Relaxed structures: In2Ga2SeTe3

Biaxial strain was applied to In2Ga2SeTe3 in the (0001) plane. Positive strain is tensile. The atoms and the rest of the lattice relaxed, so that the only stress is the imposed one.

In2Ga2SeTe3 (R3m), relaxed in PBEsol (VASP):
{"group": "R3m", "cell": {"a": 4.175, "c": 40.88}, "sites": [["Ga", "3a", 0, 0, 0.501], ["Ga", "3a", 0, 0, 0.7542], ["In", "3a", 0, 0, 0.0013], ["In", "3a", 0, 0, 0.2431], ["Se", "3a", 0, 0, 0.8724], ["Te", "3a", 0, 0, 0.1266], ["Te", "3a", 0, 0, 0.3784], ["Te", "3a", 0, 0, 0.623]]}

In2Ga2SeTe3 (R3m), -1.2% biaxial strain in the (0001) plane, relaxed in r2SCAN (VASP):
{"group": "R3m", "cell": {"a": 4.18, "c": 41.963}, "sites": [["Ga", "3a", 0, 0, 0.2456], ["Ga", "3a", 0, 0, 0.4999], ["In", "3a", 0, 0, 0.7565], ["In", "3a", 0, 0, 0.9987], ["Se", "3a", 0, 0, 0.1249], ["Te", "3a", 0, 0, 0.3769], ["Te", "3a", 0, 0, 0.6236], ["Te", "3a", 0, 0, 0.8739]]}

In2Ga2SeTe3 (R3m), -1.2% biaxial strain in the (0001) plane, relaxed in PBEsol (VASP):
{"group": "R3m", "cell": {"a": 4.125, "c": 41.412}, "sites": [["Ga", "3a", 0, 0, 0.5009], ["Ga", "3a", 0, 0, 0.754], ["In", "3a", 0, 0, 0.0013], ["In", "3a", 0, 0, 0.2432], ["Se", "3a", 0, 0, 0.8721], ["Te", "3a", 0, 0, 0.1267], ["Te", "3a", 0, 0, 0.3788], ["Te", "3a", 0, 0, 0.623]]}

In2Ga2SeTe3 (R3m), -2.4% biaxial strain in the (0001) plane, relaxed in r2SCAN (VASP):
{"group": "R3m", "cell": {"a": 4.129, "c": 42.379}, "sites": [["Ga", "3a", 0, 0, 0.5], ["Ga", "3a", 0, 0, 0.754], ["In", "3a", 0, 0, 0.0013], ["In", "3a", 0, 0, 0.2436], ["Se", "3a", 0, 0, 0.8746], ["Te", "3a", 0, 0, 0.1264], ["Te", "3a", 0, 0, 0.3771], ["Te", "3a", 0, 0, 0.6229]]}

In2Ga2SeTe3 (R3m), -2.4% biaxial strain in the (0001) plane, relaxed in PBEsol (VASP):
{"group": "R3m", "cell": {"a": 4.075, "c": 41.918}, "sites": [["Ga", "3a", 0, 0, 0.5008], ["Ga", "3a", 0, 0, 0.7538], ["In", "3a", 0, 0, 0.0013], ["In", "3a", 0, 0, 0.2434], ["Se", "3a", 0, 0, 0.8717], ["Te", "3a", 0, 0, 0.1268], ["Te", "3a", 0, 0, 0.3792], ["Te", "3a", 0, 0, 0.623]]}

In2Ga2SeTe3 (R3m), -3.6% biaxial strain in the (0001) plane, relaxed in r2SCAN (VASP):
{"group": "R3m", "cell": {"a": 4.078, "c": 42.782}, "sites": [["Ga", "3a", 0, 0, 0.2462], ["Ga", "3a", 0, 0, 0.5001], ["In", "3a", 0, 0, 0.7563], ["In", "3a", 0, 0, 0.9987], ["Se", "3a", 0, 0, 0.1259], ["Te", "3a", 0, 0, 0.3772], ["Te", "3a", 0, 0, 0.6223], ["Te", "3a", 0, 0, 0.8734]]}

In2Ga2SeTe3 (R3m), -3.6% biaxial strain in the (0001) plane, relaxed in PBEsol (VASP):
{"group": "R3m", "cell": {"a": 4.024, "c": 42.427}, "sites": [["Ga", "3a", 0, 0, 0.2462], ["Ga", "3a", 0, 0, 0.4992], ["In", "3a", 0, 0, 0.7566], ["In", "3a", 0, 0, 0.9987], ["Se", "3a", 0, 0, 0.1288], ["Te", "3a", 0, 0, 0.377], ["Te", "3a", 0, 0, 0.6203], ["Te", "3a", 0, 0, 0.8732]]}

In2Ga2SeTe3 (R3m), -3.6% biaxial strain in the (0001) plane, other dimensions held, relaxed in r2SCAN (VASP):
{"group": "R3m", "cell": {"a": 4.078, "c": 41.558}, "sites": [["Ga", "3a", 0, 0, 0.246], ["Ga", "3a", 0, 0, 0.4997], ["In", "3a", 0, 0, 0.7567], ["In", "3a", 0, 0, 0.9986], ["Se", "3a", 0, 0, 0.1272], ["Te", "3a", 0, 0, 0.3773], ["Te", "3a", 0, 0, 0.6215], ["Te", "3a", 0, 0, 0.873]]}

In2Ga2SeTe3 (R3m), -3.6% biaxial strain in the (0001) plane, other dimensions held, relaxed in PBEsol (VASP):
{"group": "R3m", "cell": {"a": 4.024, "c": 40.88}, "sites": [["Ga", "3a", 0, 0, 0.2461], ["Ga", "3a", 0, 0, 0.499], ["In", "3a", 0, 0, 0.7568], ["In", "3a", 0, 0, 0.9987], ["Se", "3a", 0, 0, 0.1293], ["Te", "3a", 0, 0, 0.3773], ["Te", "3a", 0, 0, 0.6201], ["Te", "3a", 0, 0, 0.8728]]}
